Trigonal CdZn4Se3Te2 from first principles

The starting structure is that of ZnSe (F-43m), with 1/5 of the Zn replaced by Cd and 2/5 of the Se replaced by Te in one ordered arrangement.

Method
VASP relaxed the cell in PBEsol, with PBE PAW potentials (Zn, Se, Cd, Te), a 450 eV cutoff, Gaussian smearing of 0.02 eV. A copy was also relaxed with the machine-learned potential PET-OMAD-S+D3(BJ).

Computing times, on virtual CPUs of a shared server
Method | k-points | One run
PBEsol (VASP) | 7×7×7 | 6.8 min on 1 CPU
PET-OMAD-S+D3(BJ) | n/a | under 1 s on 1 CPU
One run is the wall time to compute the 10-atom cell from scratch, at fixed geometry with those k-points, plus any analysis of its bands, orbitals and charges, which differs between methods.

Structure
The crystal is trigonal (R3m). Its primitive cell in POSCAR format:
CdZn4Se3Te2
1.0
-4.1564 0 0
2.0782 -3.5995 0
2.0782 1.1998 17.1497
Zn Se Cd Te
4 3 1 2
Direct
0.1846 0.5923 0.777
0.3948 0.1974 0.5922
0.6048 0.8024 0.4072
0.8153 0.4076 0.2229
0.4898 0.2449 0.7348
0.6998 0.8499 0.5498
0.9099 0.4549 0.3648
0.0036 0.0018 0.0054
0.2864 0.6432 0.9295
0.111 0.0555 0.1665

Properties
Formation energy (eV/atom): PBEsol gives −0.501, PET-OMAD-S+D3(BJ) gives −0.428
Volume per atom (Å³): PBEsol gives 25.66, PET-OMAD-S+D3(BJ) gives 24.74
Bulk modulus (GPa): PBEsol gives 54, PET-OMAD-S+D3(BJ) gives 57
Shear modulus (GPa): PBEsol gives 22, PET-OMAD-S+D3(BJ) gives 21

It has no band gap in PBEsol.

Stability
At 0 K, PBEsol finds no imaginary vibration at the zone centre, though PET-OMAD-S+D3(BJ) finds a vibration that is very soft or unstable.